Relaxed structures from a DFT study of As on Si's site in GeSi (F-43m)

They can include metastable forms and reference structures, such as a clean host or a free molecule. Learned potentials proposed many of the starting structures, and made any amorphous part.

A periodic cell (AsGe27Si26, charge +1), relaxed in r2SCAN:
54
Lattice="-8.3202 0 8.3202 0 8.3202 8.3202 -8.3202 8.3202 0" pbc="T T T"
Ge -0.033 2.82 2.808
Ge -2.764 5.537 2.784
Ge -5.48 8.264 2.839
Si -4.159 4.155 4.157
Si -6.949 6.922 4.176
Si -9.71 9.698 4.166
Ge -2.77 2.776 5.547
Ge -0.008 5.537 5.541
Ge -11.093 5.556 5.545
Ge -2.769 8.301 5.547
Ge -5.532 5.537 5.552
Ge -8.314 8.326 5.554
Ge -5.543 11.094 5.562
Si -6.96 4.176 6.922
Si -9.71 6.947 6.928
Si -4.162 6.938 6.939
Si -12.471 9.698 6.926
Si -6.928 9.711 6.94
Si -9.701 12.477 6.935
Ge -5.51 2.821 8.28
Ge -2.776 5.537 8.309
Ge -8.322 5.564 8.316
Ge -11.085 8.325 8.324
Ge -5.546 8.318 8.322
Ge -0.059 8.268 8.255
Ge -8.318 11.089 8.321
Ge -2.788 11.095 8.318
Ge -5.549 13.858 8.325
Si -9.714 4.175 9.679
Si -12.462 6.922 9.691
Si -6.931 6.94 9.706
As -15.247 9.681 9.708
Si -9.699 9.711 9.709
Si -4.163 9.711 9.704
Si -12.468 12.494 9.731
Si -6.931 12.475 9.706
Si -9.718 15.242 9.722
Ge -5.54 5.561 11.096
Ge -8.316 8.318 11.09
Ge -2.776 8.325 11.088
Ge -11.076 11.094 11.093
Ge -5.545 11.089 11.092
Ge -8.312 13.858 11.087
Si -9.697 6.938 12.474
Si -12.459 9.74 12.499
Si -6.933 9.711 12.473
Si -15.224 12.494 12.49
Si -9.708 12.499 12.481
Si -12.473 15.267 12.482
Ge -8.32 11.096 13.848
Ge -5.548 8.325 13.858
Si -9.721 9.742 15.235
Si -15.233 15.243 15.238
Si -12.476 12.498 15.25

A periodic cell (AsGe27Si26, charge -1), relaxed in r2SCAN:
54
Lattice="-8.3202 0 8.3202 0 8.3202 8.3202 -8.3202 8.3202 0" pbc="T T T"
Ge -2.773 2.773 0.007
Ge -5.533 2.771 2.784
Ge -11.09 8.311 2.787
Ge -5.503 8.26 2.812
Ge -0.081 2.782 2.862
Si -4.153 4.185 4.165
Si -6.956 6.94 4.157
Si -9.727 9.712 4.188
Ge -8.312 2.773 5.545
Ge -2.769 2.78 5.546
Ge -11.091 5.546 5.546
Ge -5.547 5.559 5.547
Ge -13.85 8.312 5.548
Ge -8.331 8.308 5.548
Ge -5.548 11.096 5.551
Si -6.927 4.171 6.928
Si -9.698 6.935 6.938
Si -4.161 6.956 6.935
Si -12.449 9.714 6.907
Si -6.938 9.709 6.929
Si -9.704 12.505 6.928
Ge -5.453 2.783 8.237
Ge -8.318 5.525 8.322
Ge -2.772 5.558 8.318
Ge -0.049 8.243 8.273
Ge -11.089 8.31 8.305
Ge -5.548 8.322 8.324
Ge -8.328 11.089 8.308
Ge -5.544 13.842 8.321
Si -9.71 4.172 9.712
Si -12.478 6.941 9.681
Si -6.931 6.931 9.706
As -15.263 9.723 9.695
Si -9.707 9.71 9.698
Si -4.154 9.71 9.715
Si -12.467 12.493 9.697
Si -6.931 12.468 9.706
Si -9.704 15.253 9.729
Ge -11.091 5.559 11.092
Ge -8.313 8.323 11.088
Ge -11.086 11.098 11.086
Ge -13.863 13.847 11.091
Ge -8.317 13.841 11.093
Si -9.7 6.957 12.475
Si -12.48 9.742 12.476
Si -6.924 9.71 12.484
Si -15.257 12.491 12.488
Si -9.701 12.489 12.481
Si -12.483 15.257 12.476
Ge -8.316 5.559 13.862
Ge -11.093 8.331 13.863
Si -9.703 9.736 15.254
Si -12.476 12.489 15.256
Si -15.23 15.255 15.255

A periodic cell (AsGe27Si26, atomic moments summing to 0.4 μB), relaxed in r2SCAN:
54
Lattice="-8.3202 0 8.3202 0 8.3202 8.3202 -8.3202 8.3202 0" pbc="T T T"
Ge -2.779 2.782 0.005
Ge -5.538 2.775 2.782
Ge -0.066 2.808 2.846
Ge -11.092 8.321 2.783
Ge -5.497 8.268 2.824
Si -4.156 4.175 4.166
Si -6.952 6.936 4.169
Si -9.721 9.711 4.181
Ge -8.315 2.779 5.541
Ge -2.769 2.781 5.549
Ge -11.091 5.554 5.547
Ge -13.859 8.325 5.55
Ge -5.54 5.553 5.553
Ge -8.325 8.32 5.553
Ge -5.547 11.102 5.557
Si -6.942 4.178 6.929
Si -9.706 6.945 6.937
Si -4.161 6.951 6.94
Si -12.459 9.717 6.918
Si -6.935 9.715 6.936
Si -9.704 12.495 6.934
Ge -5.48 2.804 8.259
Ge -8.321 5.548 8.322
Ge -2.774 5.551 8.317
Ge -11.091 8.323 8.315
Ge -5.547 8.326 8.325
Ge -0.052 8.263 8.272
Ge -8.323 11.094 8.317
Ge -5.548 13.858 8.326
Si -9.714 4.181 9.701
Si -12.472 6.939 9.688
Si -6.931 6.939 9.709
As -15.258 9.713 9.706
Si -9.704 9.713 9.704
Si -4.156 9.715 9.713
Si -12.469 12.496 9.714
Si -6.93 12.476 9.709
Si -9.712 15.253 9.727
Ge -11.092 5.556 11.102
Ge -8.313 8.327 11.091
Ge -11.083 11.1 11.09
Ge -13.862 13.868 11.097
Ge -8.315 13.855 11.091
Si -9.7 6.954 12.478
Si -12.473 9.745 12.486
Si -6.927 9.715 12.483
Si -15.243 12.499 12.492
Si -9.704 12.495 12.481
Si -12.48 15.267 12.484
Ge -8.323 5.556 13.866
Ge -11.094 8.324 13.867
Si -9.711 9.742 15.248
Si -12.478 12.499 15.256
Si -15.235 15.256 15.251

A periodic cell (AsGe64Si63, atomic moments summing to 0.3 μB), relaxed in r2SCAN:
128
Lattice="-11.0936 0 11.0936 0 11.0936 11.0936 -11.0936 11.0936 0" pbc="T T T"
Ge -5.548 5.546 0.002
Ge -5.547 2.77 2.776
Ge -0.072 2.816 2.847
Ge -2.777 5.551 2.782
Ge -5.548 8.317 2.774
Ge -8.275 11.042 2.82
Si -4.158 4.156 4.162
Si -6.935 6.934 4.158
Si -9.725 9.698 4.165
Si -12.497 12.469 4.179
Ge -8.317 2.77 5.546
Ge -11.092 5.545 5.546
Ge -5.549 5.541 5.545
Ge -13.868 8.32 5.548
Ge -8.319 8.316 5.546
Ge -2.776 8.319 5.549
Ge -13.869 13.86 5.55
Ge -0.009 5.552 5.551
Ge -16.638 11.095 5.55
Ge -11.1 11.086 5.554
Ge -5.542 11.082 5.551
Ge -8.324 13.863 5.553
Si -6.932 4.156 6.936
Si -9.711 6.937 6.936
Si -4.159 6.928 6.934
Si -12.488 9.707 6.939
Si -6.939 9.708 6.936
Si -15.257 12.491 6.932
Si -9.712 12.478 6.937
Si -12.482 15.25 6.929
Ge -13.868 5.546 8.32
Ge -8.312 5.551 8.317
Ge -16.639 8.319 8.319
Ge -11.099 8.318 8.322
Ge -5.544 8.319 8.317
Ge -13.872 11.098 8.315
Ge -8.322 11.092 8.325
Ge -2.781 11.081 8.314
Ge -16.641 13.859 8.319
Ge -11.098 13.865 8.32
Ge -5.55 13.87 8.323
Ge -13.864 16.634 8.323
Ge -8.323 16.641 8.319
Ge -11.094 19.409 8.321
Si -9.71 4.169 9.69
Si -12.481 6.932 9.709
Si -6.934 6.942 9.707
Si -15.249 9.709 9.699
Si -9.712 9.707 9.707
Si -4.163 9.706 9.714
Si -18.01 12.467 9.691
Si -12.484 12.48 9.703
Si -6.936 12.485 9.71
Si -15.258 15.249 9.704
Si -9.707 15.254 9.704
Si -12.478 18.028 9.709
Ge -8.244 2.817 11.027
Ge -0.052 11.035 11.043
Ge -11.091 5.542 11.096
Ge -5.543 5.551 11.084
Ge -13.867 8.32 11.09
Ge -8.321 8.322 11.094
Ge -16.634 11.087 11.089
Ge -11.097 11.094 11.091
Ge -5.552 11.092 11.095
Ge -13.867 13.864 11.089
Ge -8.324 13.867 11.096
Ge -2.781 13.862 11.096
Ge -11.094 16.635 11.093
Ge -13.866 19.408 11.094
Ge -8.319 19.399 11.09
Si -12.499 4.171 12.476
Si -15.251 6.938 12.477
Si -9.706 6.936 12.482
Si -18.023 9.699 12.464
Si -12.479 9.707 12.476
Si -6.935 9.707 12.485
As -20.806 12.492 12.475
Si -15.252 12.479 12.477
Si -9.707 12.477 12.48
Si -4.163 12.476 12.485
Si -18.007 15.268 12.484
Si -12.482 15.253 12.479
Si -6.932 15.252 12.481
Si -15.26 18.032 12.482
Si -9.708 18.024 12.48
Si -12.487 20.791 12.494
Ge -11.093 8.323 13.867
Ge -13.862 11.093 13.864
Ge -8.317 11.095 13.87
Ge -16.635 13.865 13.866
Ge -11.091 13.867 13.864
Ge -19.415 16.634 13.869
Ge -13.868 16.641 13.863
Ge -8.32 16.635 13.867
Ge -16.642 19.412 13.872
Ge -11.098 19.399 13.869
Ge -13.871 22.179 13.874
Si -15.251 9.708 15.248
Si -12.48 6.942 15.252
Si -9.702 9.707 15.253
Si -18.016 12.493 15.265
Si -12.477 12.485 15.251
Si -6.93 12.48 15.257
Si -20.8 15.265 15.273
Si -15.255 15.259 15.252
Si -9.707 15.252 15.255
Si -18.026 18.027 15.254
Si -12.486 18.024 15.258
Si -15.26 20.8 15.261
Ge -11.092 11.092 16.636
Ge -13.866 13.87 16.637
Ge -16.642 16.638 16.64
Ge -19.409 19.412 16.639
Si -12.475 9.707 18.024
Si -15.255 12.491 18.026
Si -9.703 12.477 18.025
Si -18.029 15.257 18.026
Si -12.481 15.257 18.027
Si -20.798 18.033 18.022
Si -15.255 18.029 18.025
Si -18.02 20.799 18.02
Ge -11.093 13.863 19.407
Ge -19.407 22.178 19.408
Si -12.495 12.492 20.787
Si -15.254 15.257 20.802
Si -18.023 18.026 20.796
Si -20.787 20.791 20.794

A periodic cell (AsGe64Si63, charge +1), relaxed in r2SCAN:
128
Lattice="-11.0936 0 11.0936 0 11.0936 11.0936 -11.0936 11.0936 0" pbc="T T T"
Ge -5.549 5.548 0.001
Ge -0.051 2.824 2.827
Ge -2.777 5.551 2.78
Ge -5.543 8.316 2.78
Ge -8.273 11.047 2.819
Si -4.164 4.159 4.158
Si -6.935 6.93 4.158
Si -9.725 9.695 4.173
Si -12.496 12.46 4.175
Ge -5.549 0.003 5.544
Ge -11.093 5.548 5.544
Ge -5.548 5.548 5.547
Ge -13.868 8.321 5.547
Ge -2.774 8.321 5.547
Ge -2.778 2.782 5.551
Ge -0.009 5.552 5.551
Ge -8.314 8.316 5.551
Ge -11.093 11.094 5.559
Ge -5.544 11.088 5.55
Ge -8.319 13.869 5.559
Si -6.936 4.159 6.929
Si -9.711 6.933 6.934
Si -4.161 6.934 6.932
Si -12.484 9.705 6.936
Si -6.935 9.708 6.936
Si -15.254 12.476 6.933
Si -9.705 12.48 6.94
Si -12.479 15.252 6.938
Ge -5.542 2.782 8.316
Ge -13.868 5.549 8.319
Ge -2.775 5.55 8.319
Ge -8.314 5.551 8.318
Ge -16.641 8.322 8.32
Ge -11.093 8.323 8.32
Ge -5.547 8.321 8.319
Ge -0.008 8.317 8.316
Ge -13.866 11.096 8.321
Ge -8.319 11.094 8.324
Ge -2.776 11.089 8.318
Ge -11.093 13.867 8.323
Ge -5.547 13.867 8.321
Ge -8.322 16.641 8.321
Si -9.726 4.173 9.695
Si -12.485 6.939 9.702
Si -6.935 6.938 9.708
Si -15.251 9.705 9.702
Si -9.708 9.709 9.707
Si -4.163 9.709 9.708
Si -18.011 12.46 9.691
Si -12.479 12.48 9.708
Si -6.934 12.483 9.707
Si -15.248 15.253 9.708
Si -9.706 15.253 9.707
Si -12.478 18.023 9.709
Ge -8.268 2.821 11.043
Ge -0.046 11.045 11.046
Ge -11.095 5.562 11.092
Ge -5.543 5.551 11.085
Ge -13.867 8.323 11.094
Ge -8.321 8.325 11.093
Ge -2.777 8.317 11.086
Ge -16.627 11.095 11.094
Ge -11.093 11.096 11.094
Ge -5.551 11.095 11.094
Ge -13.865 13.867 11.094
Ge -8.321 13.867 11.094
Ge -2.785 13.869 11.092
Ge -11.092 16.638 11.095
Ge -8.321 19.405 11.093
Si -12.492 4.174 12.46
Si -15.253 6.933 12.476
Si -9.707 6.94 12.48
Si -18.012 9.694 12.461
Si -12.48 9.709 12.478
Si -6.935 9.708 12.481
As -20.802 12.487 12.48
Si -15.248 12.481 12.482
Si -9.707 12.482 12.48
Si -4.166 12.481 12.479
Si -18.014 15.269 12.498
Si -12.48 15.253 12.481
Si -6.935 15.254 12.478
Si -15.254 18.028 12.483
Si -9.706 18.023 12.481
Si -12.494 20.788 12.498
Ge -8.319 5.56 13.868
Ge -11.094 8.325 13.866
Ge -5.547 8.323 13.866
Ge -13.864 11.094 13.868
Ge -8.322 11.096 13.866
Ge -2.786 11.094 13.866
Ge -16.631 13.869 13.868
Ge -11.093 13.867 13.866
Ge -5.551 13.868 13.866
Ge -13.866 16.641 13.865
Ge -8.321 16.638 13.867
Ge -11.094 19.405 13.866
Si -12.479 6.939 15.251
Si -15.251 9.709 15.252
Si -9.706 9.708 15.252
Si -18.015 12.499 15.266
Si -12.48 12.482 15.253
Si -6.935 12.481 15.251
Si -20.781 15.269 15.268
Si -15.25 15.258 15.257
Si -9.709 15.253 15.252
Si -18.023 18.032 15.257
Si -12.484 18.026 15.255
Si -15.257 20.798 15.257
Ge -8.322 8.323 16.64
Ge -11.094 11.095 16.637
Ge -13.867 13.867 16.64
Ge -8.322 13.868 16.636
Ge -16.64 16.642 16.641
Si -12.479 9.709 18.023
Si -15.253 12.484 18.027
Si -9.708 12.481 18.02
Si -18.023 15.259 18.031
Si -12.484 15.259 18.023
Si -20.797 18.028 18.026
Si -15.254 18.029 18.027
Si -18.023 20.798 18.023
Ge -8.321 11.094 19.401
Ge -11.095 13.869 19.402
Si -12.491 12.5 20.789
Si -15.257 15.259 20.797
Si -18.024 18.026 20.796
Si -20.782 20.787 20.785

A periodic cell (AsGe27Si26, net moment 1 μB), relaxed in HSE06:
54
Lattice="-8.3202 0 8.3202 0 8.3202 8.3202 -8.3202 8.3202 0" pbc="T T T"
Ge -2.775 2.78 0.009
Ge -5.537 2.779 2.783
Ge -11.09 8.325 2.784
Ge -5.509 8.279 2.812
Ge -0.071 2.797 2.852
Si -4.152 4.175 4.168
Si -6.949 6.941 4.166
Si -9.722 9.716 4.183
Ge -8.313 2.78 5.545
Ge -11.092 5.557 5.55
Ge -5.545 5.553 5.55
Ge -13.857 8.324 5.549
Ge -8.325 8.324 5.55
Ge -11.091 11.094 5.55
Ge -5.551 11.101 5.553
Si -6.934 4.173 6.933
Si -9.701 6.946 6.938
Si -4.16 6.947 6.937
Si -12.459 9.716 6.918
Si -6.935 9.713 6.935
Si -9.708 12.492 6.93
Ge -5.468 2.797 8.252
Ge -8.318 5.544 8.324
Ge -2.77 5.553 8.319
Ge -11.091 8.323 8.315
Ge -5.545 8.325 8.324
Ge -0.042 8.271 8.282
Ge -8.322 11.098 8.316
Ge -5.546 13.86 8.323
Si -9.709 4.174 9.709
Si -12.476 6.942 9.692
Si -6.932 6.942 9.709
As -15.259 9.731 9.704
Si -9.705 9.715 9.703
Si -4.158 9.715 9.715
Si -12.471 12.495 9.707
Si -6.931 12.481 9.71
Si -9.71 15.258 9.725
Ge -11.092 5.554 11.096
Ge -8.318 8.326 11.095
Ge -11.088 11.1 11.09
Ge -13.866 13.864 11.094
Ge -8.317 13.86 11.095
Si -9.703 6.947 12.48
Si -12.477 9.738 12.485
Si -6.927 9.715 12.483
Si -15.253 12.495 12.488
Si -9.707 12.493 12.484
Si -12.481 15.265 12.478
Ge -8.319 5.554 13.869
Ge -11.092 8.325 13.869
Si -9.709 9.738 15.253
Si -12.477 12.492 15.255
Si -15.237 15.261 15.252

A periodic cell (AsGe27Si26, net moment 1 μB), relaxed in DD-RSH-CAM:
54
Lattice="-8.3202 0 8.3202 0 8.3202 8.3202 -8.3202 8.3202 0" pbc="T T T"
Ge -2.779 2.782 0.005
Ge -5.538 2.775 2.782
Ge -0.066 2.808 2.846
Ge -11.092 8.321 2.783
Ge -5.497 8.268 2.824
Si -4.156 4.175 4.166
Si -6.952 6.936 4.169
Si -9.721 9.711 4.181
Ge -8.315 2.779 5.541
Ge -2.769 2.781 5.549
Ge -11.091 5.554 5.547
Ge -13.859 8.325 5.55
Ge -5.54 5.553 5.553
Ge -8.325 8.32 5.553
Ge -5.547 11.102 5.557
Si -6.942 4.178 6.929
Si -9.706 6.945 6.937
Si -4.161 6.951 6.94
Si -12.459 9.717 6.918
Si -6.935 9.715 6.936
Si -9.704 12.495 6.934
Ge -5.48 2.804 8.259
Ge -8.321 5.548 8.322
Ge -2.774 5.551 8.317
Ge -11.091 8.323 8.315
Ge -5.547 8.326 8.325
Ge -0.052 8.263 8.272
Ge -8.323 11.094 8.317
Ge -5.548 13.858 8.326
Si -9.714 4.181 9.701
Si -12.472 6.939 9.688
Si -6.931 6.939 9.709
As -15.258 9.713 9.706
Si -9.704 9.713 9.704
Si -4.156 9.715 9.713
Si -12.469 12.496 9.714
Si -6.93 12.476 9.709
Si -9.712 15.253 9.727
Ge -11.092 5.556 11.102
Ge -8.313 8.327 11.091
Ge -11.083 11.1 11.09
Ge -13.862 13.868 11.097
Ge -8.315 13.855 11.091
Si -9.7 6.954 12.478
Si -12.473 9.745 12.486
Si -6.927 9.715 12.483
Si -15.243 12.499 12.492
Si -9.704 12.495 12.481
Si -12.48 15.267 12.484
Ge -8.323 5.556 13.866
Ge -11.094 8.324 13.867
Si -9.711 9.742 15.248
Si -12.478 12.499 15.256
Si -15.235 15.256 15.251

A periodic cell (AsGe27Si26, charge +1), relaxed in HSE06:
54
Lattice="-8.3202 0 8.3202 0 8.3202 8.3202 -8.3202 8.3202 0" pbc="T T T"
Ge -0.033 2.82 2.808
Ge -2.764 5.537 2.784
Ge -5.48 8.264 2.839
Si -4.159 4.155 4.157
Si -6.949 6.922 4.176
Si -9.71 9.698 4.166
Ge -2.77 2.776 5.547
Ge -0.008 5.537 5.541
Ge -11.093 5.556 5.545
Ge -2.769 8.301 5.547
Ge -5.532 5.537 5.552
Ge -8.314 8.326 5.554
Ge -5.543 11.094 5.562
Si -6.96 4.176 6.922
Si -9.71 6.947 6.928
Si -4.162 6.938 6.939
Si -12.471 9.698 6.926
Si -6.928 9.711 6.94
Si -9.701 12.477 6.935
Ge -5.51 2.821 8.28
Ge -2.776 5.537 8.309
Ge -8.322 5.564 8.316
Ge -11.085 8.325 8.324
Ge -5.546 8.318 8.322
Ge -0.059 8.268 8.255
Ge -8.318 11.089 8.321
Ge -2.788 11.095 8.318
Ge -5.549 13.858 8.325
Si -9.714 4.175 9.679
Si -12.462 6.922 9.691
Si -6.931 6.94 9.706
As -15.247 9.681 9.708
Si -9.699 9.711 9.709
Si -4.163 9.711 9.704
Si -12.468 12.494 9.731
Si -6.931 12.475 9.706
Si -9.718 15.242 9.722
Ge -5.54 5.561 11.096
Ge -8.316 8.318 11.09
Ge -2.776 8.325 11.088
Ge -11.076 11.094 11.093
Ge -5.545 11.089 11.092
Ge -8.312 13.858 11.087
Si -9.697 6.938 12.474
Si -12.459 9.74 12.499
Si -6.933 9.711 12.473
Si -15.224 12.494 12.49
Si -9.708 12.499 12.481
Si -12.473 15.267 12.482
Ge -8.32 11.096 13.848
Ge -5.548 8.325 13.858
Si -9.721 9.742 15.235
Si -15.233 15.243 15.238
Si -12.476 12.498 15.25

A periodic cell (AsGe27Si26, atomic moments summing to 0.3 μB), relaxed in HSE06:
54
Lattice="-8.3202 0 8.3202 0 8.3202 8.3202 -8.3202 8.3202 0" pbc="T T T"
Ge -2.775 2.78 0.01
Ge -5.545 5.542 0.002
Ge -5.537 2.78 2.783
Ge -11.091 8.325 2.782
Ge -5.509 8.281 2.812
Ge -0.071 2.796 2.852
Si -4.152 4.176 4.168
Si -6.948 6.941 4.165
Si -9.723 9.716 4.182
Ge -8.314 2.78 5.546
Ge -11.093 5.557 5.549
Ge -5.545 5.553 5.55
Ge -13.857 8.324 5.548
Ge -8.325 8.324 5.548
Ge -11.092 11.094 5.55
Ge -5.551 11.101 5.554
Si -6.933 4.173 6.933
Si -9.701 6.946 6.937
Si -4.16 6.946 6.938
Si -12.46 9.716 6.918
Si -6.935 9.713 6.935
Si -9.708 12.492 6.931
Ge -5.469 2.796 8.252
Ge -8.319 5.544 8.323
Ge -2.77 5.552 8.32
Ge -11.091 8.323 8.315
Ge -5.545 8.325 8.323
Ge -0.041 8.272 8.284
Ge -8.321 11.098 8.316
Si -9.709 4.174 9.71
Si -12.476 6.942 9.694
Si -6.933 6.942 9.708
As -15.259 9.731 9.704
Si -9.705 9.715 9.703
Si -4.158 9.714 9.714
Si -12.471 12.495 9.707
Si -6.929 12.481 9.709
Si -9.709 15.258 9.725
Ge -11.091 5.555 11.097
Ge -8.318 8.326 11.095
Ge -11.087 11.101 11.09
Ge -13.867 13.864 11.093
Ge -8.316 13.858 11.095
Si -9.702 6.947 12.481
Si -12.477 9.739 12.485
Si -6.927 9.715 12.482
Si -15.254 12.494 12.489
Si -9.707 12.493 12.484
Si -12.482 15.265 12.477
Ge -8.319 5.554 13.871
Ge -11.092 8.325 13.869
Si -9.709 9.738 15.254
Si -12.477 12.492 15.255
Si -15.238 15.261 15.252

A periodic cell (AsGe27Si26, charge -1), relaxed in HSE06:
54
Lattice="-8.3202 0 8.3202 0 8.3202 8.3202 -8.3202 8.3202 0" pbc="T T T"
Ge -2.768 2.774 0.008
Ge -5.53 2.774 2.786
Ge -11.086 8.312 2.792
Ge -5.512 8.268 2.801
Ge -8.407 11.095 2.87
Si -4.151 4.186 4.168
Si -6.953 6.945 4.154
Si -9.727 9.716 4.19
Ge -2.771 2.775 5.546
Ge -11.091 5.548 5.548
Ge -5.55 5.559 5.545
Ge -8.334 8.308 5.545
Ge -5.551 11.096 5.545
Ge -8.31 2.774 5.55
Ge -13.845 8.312 5.551
Si -6.919 4.165 6.931
Si -9.694 6.934 6.941
Si -4.16 6.951 6.934
Si -12.45 9.718 6.908
Si -6.941 9.708 6.927
Si -9.707 12.503 6.924
Ge -13.765 11.097 8.233
Ge -8.316 5.517 8.323
Ge -2.769 5.558 8.322
Ge -0.039 8.249 8.283
Ge -11.091 8.311 8.302
Ge -5.546 8.323 8.322
Ge -8.327 11.093 8.307
Ge -5.543 13.846 8.319
Si -9.708 4.167 9.72
Si -12.481 6.945 9.682
Si -6.932 6.931 9.706
As -15.264 9.735 9.695
Si -9.708 9.71 9.694
Si -4.151 9.708 9.717
Si -12.469 12.489 9.689
Si -6.931 12.471 9.708
Si -9.702 15.258 9.725
Ge -11.093 5.56 11.089
Ge -8.315 8.325 11.091
Ge -11.091 11.097 11.084
Ge -13.864 13.841 11.089
Ge -8.32 13.846 11.095
Si -9.701 6.953 12.476
Si -12.484 9.736 12.471
Si -6.921 9.71 12.487
Si -15.266 12.487 12.485
Si -9.702 12.485 12.481
Si -12.485 15.256 12.473
Ge -8.312 5.56 13.865
Ge -11.094 8.332 13.864
Si -9.7 9.73 15.258
Si -12.478 12.484 15.255
Si -15.233 15.261 15.257

A periodic cell (AsGe27Si26, charge +1), relaxed in DD-RSH-CAM:
54
Lattice="-8.3202 0 8.3202 0 8.3202 8.3202 -8.3202 8.3202 0" pbc="T T T"
Ge -0.033 2.82 2.808
Ge -2.764 5.537 2.784
Ge -5.48 8.264 2.839
Si -4.159 4.155 4.157
Si -6.949 6.922 4.176
Si -9.71 9.698 4.166
Ge -2.77 2.776 5.547
Ge -0.008 5.537 5.541
Ge -11.093 5.556 5.545
Ge -2.769 8.301 5.547
Ge -5.532 5.537 5.552
Ge -8.314 8.326 5.554
Ge -5.543 11.094 5.562
Si -6.96 4.176 6.922
Si -9.71 6.947 6.928
Si -4.162 6.938 6.939
Si -12.471 9.698 6.926
Si -6.928 9.711 6.94
Si -9.701 12.477 6.935
Ge -5.51 2.821 8.28
Ge -2.776 5.537 8.309
Ge -8.322 5.564 8.316
Ge -11.085 8.325 8.324
Ge -5.546 8.318 8.322
Ge -0.059 8.268 8.255
Ge -8.318 11.089 8.321
Ge -2.788 11.095 8.318
Ge -5.549 13.858 8.325
Si -9.714 4.175 9.679
Si -12.462 6.922 9.691
Si -6.931 6.94 9.706
As -15.247 9.681 9.708
Si -9.699 9.711 9.709
Si -4.163 9.711 9.704
Si -12.468 12.494 9.731
Si -6.931 12.475 9.706
Si -9.718 15.242 9.722
Ge -5.54 5.561 11.096
Ge -8.316 8.318 11.09
Ge -2.776 8.325 11.088
Ge -11.076 11.094 11.093
Ge -5.545 11.089 11.092
Ge -8.312 13.858 11.087
Si -9.697 6.938 12.474
Si -12.459 9.74 12.499
Si -6.933 9.711 12.473
Si -15.224 12.494 12.49
Si -9.708 12.499 12.481
Si -12.473 15.267 12.482
Ge -8.32 11.096 13.848
Ge -5.548 8.325 13.858
Si -9.721 9.742 15.235
Si -15.233 15.243 15.238
Si -12.476 12.498 15.25

A periodic cell (AsGe27Si26, atomic moments summing to 0.3 μB), relaxed in DD-RSH-CAM:
54
Lattice="-8.3202 0 8.3202 0 8.3202 8.3202 -8.3202 8.3202 0" pbc="T T T"
Ge -2.776 2.78 0.009
Ge -5.537 2.779 2.783
Ge -0.065 2.795 2.845
Ge -11.091 8.324 2.782
Ge -5.509 8.28 2.812
Si -4.153 4.176 4.168
Si -6.948 6.941 4.166
Si -9.721 9.717 4.18
Ge -8.314 2.779 5.545
Ge -11.093 5.556 5.549
Ge -13.858 8.324 5.548
Ge -8.324 8.323 5.548
Ge -11.092 11.093 5.55
Ge -5.544 5.552 5.55
Ge -5.551 11.101 5.554
Si -6.936 4.174 6.933
Si -9.702 6.947 6.937
Si -4.16 6.946 6.938
Si -12.462 9.717 6.92
Si -6.935 9.714 6.936
Si -9.708 12.492 6.931
Ge -5.475 2.795 8.258
Ge -8.319 5.545 8.323
Ge -2.771 5.551 8.32
Ge -11.091 8.322 8.315
Ge -5.545 8.325 8.323
Ge -0.04 8.273 8.284
Ge -8.321 11.097 8.317
Ge -5.545 13.861 8.322
Si -9.709 4.175 9.707
Si -12.476 6.943 9.693
Si -6.933 6.943 9.708
As -15.258 9.727 9.705
Si -9.704 9.716 9.703
Si -4.159 9.715 9.714
Si -12.472 12.495 9.709
Si -6.93 12.482 9.709
Si -9.709 15.258 9.725
Ge -11.091 5.554 11.097
Ge -8.318 8.325 11.095
Ge -11.087 11.1 11.09
Ge -13.867 13.865 11.094
Ge -8.316 13.858 11.095
Si -9.702 6.948 12.481
Si -12.477 9.74 12.485
Si -6.927 9.716 12.482
Si -15.252 12.495 12.488
Si -9.707 12.494 12.484
Si -12.481 15.266 12.478
Ge -8.319 5.553 13.87
Ge -11.092 8.323 13.869
Si -9.709 9.739 15.253
Si -12.477 12.493 15.255
Si -15.238 15.262 15.253

A periodic cell (AsGe27Si26, charge -1), relaxed in DD-RSH-CAM:
54
Lattice="-8.3202 0 8.3202 0 8.3202 8.3202 -8.3202 8.3202 0" pbc="T T T"
Ge -2.77 2.773 0.008
Ge -5.531 2.773 2.785
Ge -11.087 8.312 2.791
Ge -5.511 8.268 2.803
Ge -8.4 11.095 2.862
Si -4.152 4.185 4.167
Si -6.952 6.944 4.155
Si -9.724 9.717 4.187
Ge -8.311 2.772 5.548
Ge -11.09 5.546 5.548
Ge -5.548 5.557 5.546
Ge -8.333 8.308 5.545
Ge -11.091 11.094 5.546
Ge -5.551 11.095 5.546
Ge -13.847 8.312 5.55
Si -6.923 4.167 6.93
Si -9.696 6.936 6.94
Si -4.161 6.952 6.935
Si -12.453 9.719 6.911
Si -6.94 9.709 6.929
Si -9.707 12.502 6.925
Ge -13.773 11.097 8.239
Ge -8.317 5.519 8.322
Ge -2.77 5.556 8.32
Ge -11.091 8.311 8.303
Ge -5.546 8.322 8.322
Ge -0.039 8.252 8.283
Ge -8.326 11.092 8.308
Ge -5.543 13.846 8.319
Si -9.708 4.168 9.716
Si -12.48 6.945 9.683
Si -6.932 6.932 9.706
As -15.263 9.73 9.696
Si -9.706 9.711 9.695
Si -4.152 9.709 9.716
Si -12.47 12.49 9.692
Si -6.931 12.473 9.708
Si -9.702 15.259 9.724
Ge -11.092 5.558 11.09
Ge -8.315 8.324 11.091
Ge -11.089 11.096 11.085
Ge -13.864 13.844 11.09
Ge -8.319 13.846 11.095
Si -9.701 6.954 12.476
Si -12.483 9.738 12.473
Si -6.921 9.71 12.486
Si -15.262 12.489 12.485
Si -9.702 12.486 12.48
Si -12.483 15.258 12.475
Ge -8.314 5.558 13.864
Ge -11.094 8.33 13.864
Si -9.701 9.732 15.256
Si -12.479 12.486 15.255
Si -15.234 15.261 15.256
